Relaxed structures from a DFT study of Ce on La's site in La2O3 (P-3m1)

They can include metastable forms and reference structures, such as a clean host or a free molecule. Learned potentials proposed many of the starting structures, and made any amorphous part.

A periodic cell (CeLa47O72, atomic moments summing to 0.9 μB), relaxed in r2SCAN:
120
Lattice="-11.8058 -6.8161 0 0 -13.6322 0 -7.8705 0 12.2532" pbc="T T T"
O -9.865 -17.06 0.006
O -11.806 -13.636 0.01
O -7.87 -13.633 0.004
O -3.933 -13.632 0.011
O -0.003 -13.594 0.005
O -9.839 -10.226 0.004
O -5.904 -10.224 0.005
O -1.934 -10.241 0.004
O -7.873 -6.816 0.011
O -3.937 -6.817 0.002
O -5.902 -3.408 0.002
O -1.967 -3.411 0.003
Ce -11.81 -18.18 1.517
La -9.844 -14.773 1.512
La -5.907 -14.771 1.513
La -11.806 -11.357 1.514
La -7.871 -11.362 1.516
La -3.929 -11.363 1.512
La -5.9 -7.955 1.514
La -1.961 -7.96 1.512
La -9.839 -7.947 1.512
La -7.878 -4.548 1.512
La -3.936 -4.545 1.514
La -1.966 -1.13 1.511
O -11.804 -15.923 2.171
O -7.875 -15.908 2.166
O -9.84 -12.499 2.171
O -5.9 -12.497 2.171
O -1.953 -12.487 2.173
O -11.806 -9.084 2.165
O -7.871 -9.087 2.171
O -3.931 -9.092 2.165
O -9.854 -5.674 2.171
O -5.905 -5.681 2.17
O -1.967 -5.684 2.169
O -3.934 -2.271 2.169
O -11.807 -18.178 3.95
O -13.772 -14.768 3.957
O -9.84 -14.768 3.958
O -5.905 -14.771 3.958
O -11.807 -11.358 3.959
O -7.871 -11.361 3.962
O -3.935 -11.364 3.958
O -13.776 -7.951 3.958
O -9.837 -7.952 3.958
O -5.9 -7.954 3.959
O -7.872 -4.548 3.958
O -3.935 -4.546 3.959
La -13.768 -19.309 4.618
La -11.806 -15.913 4.615
La -7.873 -15.907 4.616
La -13.773 -12.497 4.619
La -9.84 -12.496 4.62
La -5.904 -12.498 4.62
La -11.806 -9.086 4.616
La -7.87 -9.089 4.619
La -3.933 -9.091 4.616
La -9.846 -5.679 4.616
La -5.902 -5.682 4.619
La -3.937 -2.274 4.618
O -13.773 -17.042 6.129
O -15.739 -13.634 6.129
O -11.807 -13.632 6.127
O -7.872 -13.637 6.129
O -13.774 -10.222 6.13
O -9.841 -10.222 6.129
O -5.899 -10.224 6.127
O -11.807 -6.817 6.128
O -7.87 -6.818 6.127
O -9.839 -3.409 6.128
O -5.906 -3.411 6.129
O -3.936 -0.002 6.127
La -15.742 -18.179 7.641
La -13.771 -14.768 7.64
La -9.84 -14.769 7.642
La -15.741 -11.361 7.641
La -11.806 -11.36 7.642
La -7.871 -11.361 7.631
La -13.777 -7.952 7.641
La -9.837 -7.953 7.641
La -5.902 -7.954 7.641
La -11.806 -4.545 7.641
La -7.872 -4.549 7.639
La -5.905 -1.137 7.642
O -15.738 -15.905 8.3
O -11.805 -15.906 8.301
O -13.773 -12.496 8.3
O -9.841 -12.498 8.294
O -5.902 -12.499 8.294
O -15.743 -9.089 8.3
O -11.808 -9.086 8.3
O -7.87 -9.088 8.294
O -13.774 -5.681 8.301
O -9.839 -5.682 8.301
O -5.902 -5.682 8.3
O -7.872 -2.277 8.301
O -15.745 -18.173 10.091
O -17.706 -14.774 10.092
O -13.771 -14.768 10.091
O -9.833 -14.769 10.091
O -15.741 -11.361 10.091
O -11.804 -11.355 10.092
O -7.871 -11.361 10.063
O -17.716 -7.954 10.093
O -13.777 -7.951 10.091
O -9.841 -7.957 10.091
O -11.806 -4.545 10.09
O -7.87 -4.548 10.091
La -17.718 -19.308 10.749
La -15.737 -15.903 10.747
La -11.801 -15.903 10.748
La -17.707 -12.502 10.747
La -13.77 -12.493 10.747
La -9.831 -12.493 10.749
La -15.747 -9.087 10.748
La -11.811 -9.085 10.747
La -7.871 -9.098 10.749
La -13.779 -5.677 10.748
La -9.839 -5.687 10.748
La -7.872 -2.278 10.748

A periodic cell (CeLa23O36, charge +1), relaxed in HSE06:
60
Lattice="7.8705 0 -6.1266 -3.9353 6.8161 -6.1266 3.9353 6.8161 6.1266" pbc="T T T"
O 3.936 9.088 -8.372
O 5.886 5.646 -8.291
O 1.921 5.724 -8.311
La 3.858 4.601 -7.679
La 5.856 7.931 -7.623
La 1.975 8.004 -7.623
O 3.926 6.853 -6.177
O 5.875 10.195 -6.175
O 2.008 3.457 -6.143
O 7.865 6.748 -6.092
O -0.053 6.854 -6.091
O 7.848 0.303 -6.006
O 6.176 3.277 -6.005
La 3.955 2.277 -4.609
Ce 7.872 2.271 -4.619
La -1.98 5.693 -4.608
La 1.979 5.661 -4.611
La 5.98 5.681 -4.611
La -0.034 9.021 -4.612
La 3.936 9.088 -4.58
La 7.883 9.105 -4.611
La 5.863 12.56 -4.612
O -0.01 4.558 -3.999
O 3.997 4.563 -3.993
O 7.824 11.401 -3.994
O 5.979 1.212 -3.934
O 7.902 4.44 -3.934
O 1.97 7.934 -3.945
O -2.07 7.978 -3.935
O 5.919 7.96 -3.945
O 3.92 11.368 -3.945
O 0.001 2.273 -2.278
O 3.916 2.305 -2.165
O 1.994 5.627 -2.155
O 5.966 5.698 -2.183
O 9.879 5.681 -2.163
O -0.014 9.025 -2.183
O 7.904 9.137 -2.155
O 1.91 12.502 -2.154
O 3.937 9.088 -2.13
La 4.023 4.583 -1.551
La -0.007 11.264 -1.551
La 1.942 1.158 -1.529
La -0.003 4.511 -1.529
La 7.914 4.511 -1.496
La 1.972 7.913 -1.514
La 5.936 7.974 -1.513
La 9.872 7.965 -1.53
La 3.901 11.377 -1.513
O 5.94 3.396 -0.049
O 3.96 6.758 -0.017
O 7.931 6.842 0.036
O 1.909 10.232 -0.018
O 1.728 3.24 0.119
La 1.965 5.66 1.518
La 5.883 5.682 1.516
La 3.937 9.087 1.481
O 3.925 4.481 2.136
O 1.962 7.933 2.127
O 5.923 7.955 2.128

A periodic cell (CeLa23O36, net moment 1 μB), relaxed in HSE06:
60
Lattice="7.8705 0 -6.1266 -3.9353 6.8161 -6.1266 3.9353 6.8161 6.1266" pbc="T T T"
O 1.962 5.685 -8.298
O 5.901 5.679 -8.295
O 3.936 9.088 -8.302
La 3.929 4.552 -7.644
La 1.973 7.961 -7.642
La 5.893 7.952 -7.644
O 7.866 0.044 -6.119
O 1.973 3.418 -6.131
O 5.944 3.393 -6.119
O -0.013 6.821 -6.115
O 3.932 6.818 -6.139
O 7.874 6.8 -6.116
O 5.904 10.221 -6.138
La 3.943 2.267 -4.608
Ce 7.872 2.27 -4.614
La -1.966 5.686 -4.608
La 1.972 5.674 -4.611
La 5.918 5.676 -4.61
La -0.007 9.076 -4.61
La 3.936 9.089 -4.609
La 7.874 9.093 -4.611
La 5.9 12.509 -4.609
O 0.002 4.544 -3.966
O 3.947 4.544 -3.962
O 1.972 7.949 -3.957
O 5.904 7.954 -3.958
O 3.934 11.359 -3.957
O 7.865 11.367 -3.961
O 5.917 1.147 -3.948
O 7.875 4.527 -3.949
O -1.981 7.957 -3.949
O 0.001 2.272 -2.2
O 3.936 2.276 -2.169
O 1.974 5.675 -2.171
O 5.912 5.684 -2.173
O 9.843 5.679 -2.167
O 0 9.079 -2.171
O 3.937 9.088 -2.17
O 7.873 9.096 -2.17
O 1.962 12.493 -2.171
La 1.962 1.141 -1.516
La 0 4.535 -1.515
La 3.947 4.546 -1.519
La 7.876 4.535 -1.517
La 1.969 7.946 -1.517
La 5.909 7.954 -1.517
La 9.848 7.956 -1.515
La -0.001 11.348 -1.518
La 3.932 11.362 -1.517
O 1.938 3.383 0.004
O 5.907 3.409 -0.012
O 3.946 6.809 -0.006
O 7.882 6.825 0.01
O 1.958 10.22 -0.006
La 1.961 5.676 1.519
La 5.899 5.68 1.515
La 3.936 9.086 1.508
O 3.933 4.533 2.165
O 1.966 7.95 2.161
O 5.907 7.951 2.16

A periodic cell (CeLa23O36, charge -1, net moment 2 μB), relaxed in HSE06:
60
Lattice="7.8705 0 -6.1266 -3.9353 6.8161 -6.1266 3.9353 6.8161 6.1266" pbc="T T T"
O 1.961 5.689 -8.294
O 5.91 5.672 -8.286
O 4.022 9.052 -8.284
La 1.983 8.014 -7.689
La 3.929 4.558 -7.631
La 5.933 7.935 -7.631
O 5.907 3.406 -6.12
O -0.041 6.802 -6.099
O 3.934 6.819 -6.131
O 5.932 10.204 -6.108
La 3.997 2.294 -4.564
Ce 7.82 2.313 -4.555
La 5.898 5.616 -4.566
La -1.97 5.687 -4.599
La 1.932 5.698 -4.625
La -0.022 9.084 -4.624
La 3.945 9.074 -4.622
La 7.871 9.082 -4.598
La 5.903 12.462 -4.625
O 5.936 1.063 -3.986
O 3.857 4.581 -3.981
O 7.942 4.573 -3.987
O 5.91 7.944 -3.963
O -1.991 7.956 -3.97
O 1.964 7.961 -3.969
O 3.931 11.35 -3.969
O -0.009 4.539 -3.943
O 7.878 11.355 -3.941
O 3.867 2.217 -2.151
O -0.009 2.274 -2.161
O 1.974 5.681 -2.166
O 9.834 5.672 -2.17
O 0.006 9.088 -2.189
O 3.93 9.092 -2.185
O 7.878 9.099 -2.158
O 1.968 12.488 -2.186
O 5.899 5.768 -2.149
La 3.984 4.506 -1.563
La 7.819 4.518 -1.563
La 1.933 1.118 -1.496
La 0.017 4.54 -1.503
La 1.969 7.947 -1.529
La 9.836 7.938 -1.501
La 5.907 7.991 -1.503
La -0.004 11.36 -1.531
La 3.938 11.364 -1.529
O 1.975 3.408 -0.003
O 5.909 3.403 -0.015
O 0.039 6.828 -0.017
O 3.941 6.849 0.02
O 7.88 6.819 0.009
O 1.964 10.224 -0.005
O 5.872 10.248 -0.024
O -0.006 13.593 -0.03
La 2.001 5.696 1.502
La 5.911 5.696 1.506
La 3.941 9.087 1.529
O 3.949 4.54 2.155
O 1.969 7.96 2.185
O 5.906 7.961 2.162

A periodic cell (CeLa23O36, charge -2, net moment 3 μB), relaxed in HSE06:
60
Lattice="7.8705 0 -6.1266 -3.9353 6.8161 -6.1266 3.9353 6.8161 6.1266" pbc="T T T"
O 1.897 5.632 -8.274
O 6 5.643 -8.264
O 4.014 9.132 -8.263
La 3.953 4.613 -7.673
La 5.885 7.919 -7.671
La 2.027 7.967 -7.729
O 5.894 3.414 -6.128
O -0.028 6.807 -6.102
O 3.933 6.823 -6.15
O 5.934 10.193 -6.106
La 3.958 2.312 -4.587
La 5.912 5.584 -4.578
La -2.019 5.73 -4.553
La 1.92 5.692 -4.636
La 7.877 9.036 -4.607
La 0.02 9.11 -4.635
La 3.961 9.079 -4.639
La 5.967 12.473 -4.578
Ce 7.811 2.241 -4.495
O 5.835 1.083 -4.014
O 3.853 4.591 -3.996
O 7.965 4.551 -3.993
O 5.912 7.926 -3.978
O -1.914 8.025 -3.991
O 1.978 7.96 -3.984
O 7.902 11.257 -3.965
O 3.939 11.352 -3.974
O -0.013 4.536 -3.946
O 3.884 2.214 -2.159
O 1.985 5.688 -2.187
O 9.848 5.681 -2.151
O 5.9 5.764 -2.166
O 0.012 9.08 -2.177
O 3.939 9.077 -2.206
O 1.964 12.488 -2.166
O 0.001 2.262 -2.134
O 7.878 9.093 -2.15
La 3.985 4.496 -1.574
La 1.965 1.122 -1.484
La 0.06 4.528 -1.49
La 7.832 4.554 -1.547
La 1.977 7.947 -1.539
La 5.913 7.985 -1.514
La 9.829 7.952 -1.481
La -0.004 11.346 -1.51
La 3.91 11.336 -1.513
O 2.048 3.441 -0.049
O 5.919 3.436 -0.004
O 0.082 6.803 0.002
O 3.948 6.847 0.019
O 7.838 6.823 -0.02
O 1.976 10.175 -0.032
O 5.836 10.225 0.003
O 0.001 13.581 -0.004
La 2.012 5.688 1.516
La 5.926 5.697 1.521
La 3.943 9.093 1.541
O 3.962 4.552 2.179
O 1.986 7.951 2.206
O 5.899 7.955 2.182

A periodic cell (CeLa23O36, charge -3, net moment 2 μB), relaxed in HSE06:
60
Lattice="7.8705 0 -6.1266 -3.9353 6.8161 -6.1266 3.9353 6.8161 6.1266" pbc="T T T"
O 1.879 5.64 -8.286
O 5.994 5.653 -8.259
O 3.932 9.102 -8.258
La 3.94 4.648 -7.678
La 1.989 7.964 -7.706
La 5.889 7.983 -7.701
O 5.857 3.453 -6.132
O -0.042 6.776 -6.122
O 3.904 6.821 -6.129
O 5.926 10.208 -6.129
La 3.937 9.099 -4.656
La 3.978 2.333 -4.574
La 5.87 5.626 -4.589
La -2.024 5.695 -4.574
La 1.904 5.716 -4.631
La 7.88 9.031 -4.629
La -0.04 9.157 -4.588
La 5.972 12.507 -4.589
Ce 7.88 2.281 -4.472
O 5.853 1.109 -4.004
O 3.829 4.608 -3.974
O 7.874 4.62 -4.005
O -1.917 7.935 -4
O 1.966 7.971 -3.984
O 5.895 7.955 -3.985
O 7.882 11.253 -3.978
O 3.945 11.365 -3.982
O -0.01 4.541 -3.923
O 1.991 5.685 -2.165
O 5.903 5.792 -2.16
O 0.091 9.048 -2.159
O 3.936 9.097 -2.218
O 7.866 9.121 -2.166
O 1.952 12.491 -2.169
O 3.862 2.225 -2.138
O 0.002 2.285 -2.116
O 9.83 5.789 -2.134
La 4.017 4.506 -1.552
La 7.864 4.536 -1.576
La -0.083 11.324 -1.557
La 1.951 1.106 -1.467
La 0.049 4.559 -1.461
La 2.004 7.933 -1.511
La 5.911 8.006 -1.515
La 9.817 8.004 -1.459
La 3.894 11.353 -1.511
O 2.016 3.434 -0.011
O 5.915 3.449 -0.002
O 0.069 6.821 0.002
O 3.982 6.881 0.007
O 7.847 6.89 0.003
O 1.999 10.17 0.008
O 5.83 10.244 0.005
O -0.006 13.596 -0.008
La 5.96 5.732 1.493
La 3.934 9.101 1.548
La 1.997 5.638 1.553
O 4.036 4.618 2.148
O 1.986 7.96 2.202
O 5.899 7.982 2.2

A periodic cell (CeLa23O36, charge +1), relaxed in DD-RSH-CAM:
60
Lattice="7.8705 0 -6.1266 -3.9353 6.8161 -6.1266 3.9353 6.8161 6.1266" pbc="T T T"
O 3.936 9.088 -8.383
O 5.88 5.641 -8.288
O 1.912 5.727 -8.315
La 3.844 4.607 -7.692
La 5.853 7.927 -7.631
La 1.974 8.008 -7.632
O 3.923 6.859 -6.183
O 5.87 10.19 -6.182
O 2.007 3.463 -6.146
O 7.87 6.741 -6.089
O -0.061 6.854 -6.088
O 7.845 0.328 -6.001
O 6.201 3.268 -6
La 3.953 2.281 -4.597
Ce 7.87 2.269 -4.598
La -1.981 5.691 -4.596
La 1.978 5.659 -4.601
La 5.99 5.683 -4.604
La -0.039 9.015 -4.605
La 3.937 9.086 -4.57
La 7.885 9.104 -4.601
La 5.859 12.567 -4.605
O -0.012 4.559 -3.999
O 4.003 4.568 -3.995
O 7.818 11.403 -3.996
O 5.974 1.215 -3.931
O 7.906 4.44 -3.932
O 1.969 7.931 -3.944
O -2.072 7.973 -3.931
O 5.922 7.961 -3.945
O 3.92 11.367 -3.945
O 0.001 2.273 -2.286
O 3.915 2.31 -2.162
O 2.002 5.621 -2.154
O 5.974 5.705 -2.187
O 9.883 5.681 -2.16
O -0.013 9.015 -2.187
O 7.908 9.145 -2.154
O 1.901 12.498 -2.153
O 3.936 9.088 -2.13
La 4.038 4.59 -1.564
La -0.01 11.249 -1.567
La 1.936 1.16 -1.532
La -0.002 4.505 -1.532
La 7.917 4.512 -1.506
La 1.975 7.905 -1.523
La 5.942 7.981 -1.524
La 9.879 7.97 -1.531
La 3.892 11.378 -1.524
O 5.948 3.394 -0.055
O 3.967 6.755 -0.018
O 7.936 6.85 0.039
O 1.902 10.229 -0.02
O 1.704 3.223 0.124
La 1.967 5.66 1.53
La 5.883 5.682 1.526
La 3.936 9.089 1.491
O 3.925 4.475 2.132
O 1.964 7.933 2.128
O 5.922 7.955 2.128

A periodic cell (CeLa23O36, net moment 1 μB), relaxed in DD-RSH-CAM:
60
Lattice="7.8705 0 -6.1266 -3.9353 6.8161 -6.1266 3.9353 6.8161 6.1266" pbc="T T T"
O 1.962 5.683 -8.299
O 5.9 5.679 -8.298
O 3.935 9.088 -8.299
La 5.892 7.951 -7.651
La 3.929 4.551 -7.649
La 1.973 7.959 -7.647
O 7.866 0.033 -6.12
O 1.973 3.417 -6.13
O 5.943 3.402 -6.121
O -0.013 6.82 -6.115
O 3.932 6.819 -6.139
O 7.875 6.802 -6.117
O 5.902 10.22 -6.139
La 3.944 2.264 -4.601
Ce 7.872 2.282 -4.605
La -1.968 5.683 -4.604
La 1.973 5.674 -4.607
La 5.915 5.68 -4.609
La -0.009 9.075 -4.606
La 3.934 9.089 -4.604
La 7.875 9.091 -4.605
La 5.901 12.505 -4.605
O 0.002 4.544 -3.965
O 3.948 4.543 -3.961
O 7.875 4.53 -3.954
O 1.971 7.949 -3.957
O 5.904 7.955 -3.956
O 3.933 11.358 -3.955
O 7.865 11.363 -3.957
O 5.919 1.139 -3.947
O -1.984 7.95 -3.95
O 0.002 2.274 -2.195
O 3.938 2.275 -2.17
O 1.976 5.678 -2.175
O 5.912 5.684 -2.178
O 9.841 5.678 -2.171
O -0.002 9.079 -2.175
O 3.937 9.087 -2.173
O 7.873 9.094 -2.171
O 1.962 12.492 -2.172
La 1.961 1.141 -1.516
La 0.001 4.54 -1.522
La 3.947 4.547 -1.525
La 7.876 4.536 -1.523
La 1.968 7.948 -1.524
La 5.909 7.954 -1.522
La 9.85 7.955 -1.515
La -0.002 11.347 -1.524
La 3.932 11.361 -1.522
O 1.94 3.393 0.001
O 5.907 3.409 -0.014
O 3.947 6.81 -0.005
O 7.882 6.824 0.012
O 1.958 10.217 -0.006
La 1.965 5.682 1.522
La 5.899 5.68 1.522
La 3.938 9.086 1.516
O 3.933 4.533 2.167
O 1.969 7.952 2.166
O 5.907 7.95 2.165

A periodic cell (CeLa23O36, charge -1, net moment 2 μB), relaxed in DD-RSH-CAM:
60
Lattice="7.8705 0 -6.1266 -3.9353 6.8161 -6.1266 3.9353 6.8161 6.1266" pbc="T T T"
O 1.962 5.685 -8.292
O 5.909 5.674 -8.285
O 4.02 9.056 -8.279
La 1.985 8.016 -7.695
La 3.929 4.555 -7.634
La 5.933 7.938 -7.636
O 5.909 3.413 -6.11
O -0.046 6.802 -6.099
O 3.934 6.82 -6.13
O 5.934 10.203 -6.109
La 4.005 2.292 -4.556
La 5.894 5.614 -4.561
La -1.971 5.688 -4.595
La 1.929 5.698 -4.62
La -0.027 9.082 -4.62
La 3.946 9.074 -4.617
La 7.872 9.082 -4.591
La 5.906 12.457 -4.618
Ce 7.819 2.328 -4.548
O 5.943 1.049 -3.984
O 3.852 4.58 -3.982
O 7.948 4.577 -3.994
O 5.911 7.944 -3.96
O -2.002 7.955 -3.968
O 1.962 7.962 -3.971
O 3.93 11.35 -3.968
O -0.01 4.539 -3.94
O 7.88 11.353 -3.935
O 3.867 2.213 -2.151
O -0.008 2.275 -2.158
O 1.975 5.683 -2.171
O 9.833 5.671 -2.174
O 0.002 9.088 -2.197
O 3.927 9.091 -2.19
O 7.88 9.095 -2.155
O 1.97 12.486 -2.191
O 5.899 5.771 -2.149
La 3.985 4.503 -1.57
La 7.816 4.52 -1.568
La 1.932 1.114 -1.502
La 0.019 4.545 -1.511
La 1.966 7.948 -1.536
La 9.84 7.934 -1.503
La 5.904 7.993 -1.509
La -0.004 11.36 -1.538
La 3.938 11.363 -1.534
O 1.976 3.413 -0.008
O 5.908 3.406 -0.017
O 0.043 6.832 -0.018
O 7.881 6.818 0.01
O 3.94 6.853 0.022
O 1.962 10.223 -0.007
O 5.867 10.247 -0.024
O -0.004 13.578 -0.038
La 2.007 5.702 1.505
La 5.912 5.698 1.512
La 3.941 9.086 1.535
O 3.949 4.538 2.155
O 1.97 7.962 2.191
O 5.907 7.961 2.166

A periodic cell (CeLa23O36, charge -2, net moment 1 μB), relaxed in DD-RSH-CAM:
60
Lattice="7.8705 0 -6.1266 -3.9353 6.8161 -6.1266 3.9353 6.8161 6.1266" pbc="T T T"
O 1.896 5.629 -8.276
O 6.007 5.641 -8.26
O 4.018 9.14 -8.25
La 3.952 4.626 -7.677
La 5.883 7.919 -7.671
La 2.036 7.967 -7.736
O 3.935 6.825 -6.152
O 5.897 3.415 -6.115
O -0.038 6.804 -6.096
O 5.942 10.195 -6.101
La 3.965 2.308 -4.584
La 5.908 5.579 -4.575
La 1.914 5.697 -4.635
La 7.877 9.035 -4.608
La 0.015 9.111 -4.633
La 3.964 9.076 -4.636
La 5.966 12.469 -4.572
Ce 7.816 2.237 -4.503
La -2.018 5.73 -4.549
O 5.839 1.08 -4.019
O 3.844 4.589 -3.999
O 7.962 4.562 -3.993
O 5.914 7.927 -3.974
O -1.923 8.024 -3.992
O 1.976 7.963 -3.983
O 3.937 11.348 -3.973
O 7.904 11.256 -3.963
O -0.013 4.534 -3.938
O 3.885 2.21 -2.162
O 1.986 5.686 -2.192
O 9.85 5.683 -2.15
O 5.895 5.769 -2.169
O 0.01 9.078 -2.185
O 3.936 9.078 -2.211
O 7.877 9.099 -2.15
O 1.96 12.483 -2.175
O 0.005 2.259 -2.135
La 3.989 4.491 -1.577
La 7.824 4.558 -1.553
La 1.973 1.115 -1.494
La 0.065 4.525 -1.487
La 1.973 7.945 -1.539
La 5.911 7.986 -1.515
La 9.827 7.955 -1.485
La -0.006 11.338 -1.514
La 3.911 11.337 -1.516
O 2.057 3.438 -0.05
O 5.915 3.438 -0.002
O 0.092 6.805 0.004
O 7.837 6.827 -0.026
O 3.944 6.853 0.025
O 1.975 10.172 -0.035
O 5.828 10.225 0.005
O 0.01 13.587 0.004
La 2.011 5.689 1.518
La 5.93 5.697 1.514
La 3.942 9.092 1.541
O 3.964 4.553 2.181
O 1.985 7.951 2.214
O 5.898 7.954 2.184

A periodic cell (CeLa23O36, charge -3, net moment 2 μB), relaxed in DD-RSH-CAM:
60
Lattice="7.8705 0 -6.1266 -3.9353 6.8161 -6.1266 3.9353 6.8161 6.1266" pbc="T T T"
O 1.876 5.639 -8.287
O 5.994 5.648 -8.257
O 3.936 9.096 -8.242
La 3.938 4.652 -7.684
La 1.989 7.966 -7.709
La 5.89 7.979 -7.711
O 5.868 3.45 -6.12
O -0.05 6.762 -6.122
O 3.9 6.815 -6.129
O 5.93 10.205 -6.134
O 7.862 13.591 -6.124
La 3.971 2.329 -4.567
La 5.868 5.628 -4.59
La -2.025 5.692 -4.57
La 1.902 5.715 -4.625
La 7.885 9.027 -4.624
La 3.936 9.1 -4.646
La -0.041 9.158 -4.585
La 5.978 12.513 -4.586
Ce 7.875 2.295 -4.481
O 5.852 1.113 -4
O 3.83 4.608 -3.978
O 7.87 4.61 -4.015
O -1.914 7.928 -4.002
O 1.967 7.97 -3.987
O 5.897 7.958 -3.986
O 7.88 11.249 -3.979
O 3.946 11.368 -3.986
O -0.009 4.544 -3.919
O 1.994 5.685 -2.169
O 5.904 5.8 -2.164
O 0.094 9.048 -2.161
O 3.937 9.098 -2.224
O 7.869 9.122 -2.168
O 1.951 12.492 -2.17
O 3.855 2.223 -2.129
O 0 2.285 -2.114
O 9.827 5.79 -2.134
La 4.022 4.505 -1.558
La 7.862 4.532 -1.585
La -0.085 11.325 -1.56
La 1.941 1.105 -1.473
La 0.051 4.559 -1.476
La 2.009 7.934 -1.52
La 5.911 8.014 -1.519
La 9.817 8.004 -1.47
La 3.891 11.35 -1.52
O 2.006 3.438 0.006
O 5.92 3.459 -0.007
O 0.084 6.819 -0.001
O 3.988 6.892 0.008
O 7.841 6.902 0.004
O 2.008 10.156 0.01
O 5.817 10.246 0.006
La 5.96 5.738 1.504
La 1.996 5.642 1.556
La 3.938 9.099 1.559
O 4.035 4.62 2.147
O 1.985 7.96 2.208
O 5.901 7.979 2.208
